Relaxed structures: LiVOS

In LiVOS, every V atom was replaced by P, Cr, Mn or Ni. Each began in the structure of LiVOS, and the atoms and the lattice relaxed within its symmetry.

LiPOS (P3m1), held on the lattice of LiVOS, relaxed in PBEsol:
{"group": "P3m1", "cell": {"a": 2.928, "c": 5.93}, "sites": [["Li", "1a", 0, 0, 0.4425], ["O", "1c", "2/3", "1/3", 0.248], ["P", "1a", 0, 0, 0.0311], ["S", "1b", "1/3", "2/3", 0.7784]]}
